Relaxed structures: NiAl

In NiAl, every Al atom was replaced by B, Si or Ga. Each began in the structure of NiAl, and the atoms and the lattice relaxed within its symmetry.

NiB (Pm-3m), unstable to distortion according to a learned potential, relaxed in PBE (VASP):
{"group": "Pm-3m", "cell": {"a": 2.517}, "sites": [["B", "1b", 0.5, 0.5, 0.5], ["Ni", "1a", 0, 0, 0]]}

NiSi (Pm-3m), held on the lattice of NiAl, spin-polarized, relaxed in PBE (VASP):
{"group": "Pm-3m", "cell": {"a": 2.893}, "sites": [["Ni", "1a", 0, 0, 0], ["Si", "1b", 0.5, 0.5, 0.5]]}
